Relaxed structures: In7P2As5

In In7P2As5, every In atom was replaced by Al or Ga. Each began in the structure of In7P2As5, and the atoms and the lattice relaxed within its symmetry.

Ga7P2As5 (R3m), held on the lattice of In7P2As5, relaxed in r2SCAN:
{"group": "R3m", "cell": {"a": 4.278, "c": 73.362}, "sites": [["As", "3a", 0, 0, 0.1422], ["As", "3a", 0, 0, 0.5723], ["As", "3a", 0, 0, 0.7147], ["As", "3a", 0, 0, 0.8573], ["As", "3a", 0, 0, 0.9997], ["Ga", "3a", 0, 0, 0.106], ["Ga", "3a", 0, 0, 0.2512], ["Ga", "3a", 0, 0, 0.3936], ["Ga", "3a", 0, 0, 0.5361], ["Ga", "3a", 0, 0, 0.6786], ["Ga", "3a", 0, 0, 0.821], ["Ga", "3a", 0, 0, 0.9635], ["P", "3a", 0, 0, 0.2857], ["P", "3a", 0, 0, 0.4281]]}

Ga7P2As5 (R3m), held on the lattice of In7P2As5, relaxed in PBEsol:
{"group": "R3m", "cell": {"a": 4.262, "c": 73.061}, "sites": [["As", "3a", 0, 0, 0.0003], ["As", "3a", 0, 0, 0.1427], ["As", "3a", 0, 0, 0.2852], ["As", "3a", 0, 0, 0.4277], ["As", "3a", 0, 0, 0.8578], ["Ga", "3a", 0, 0, 0.0365], ["Ga", "3a", 0, 0, 0.179], ["Ga", "3a", 0, 0, 0.3214], ["Ga", "3a", 0, 0, 0.4639], ["Ga", "3a", 0, 0, 0.6064], ["Ga", "3a", 0, 0, 0.7488], ["Ga", "3a", 0, 0, 0.8941], ["P", "3a", 0, 0, 0.5719], ["P", "3a", 0, 0, 0.7143]]}
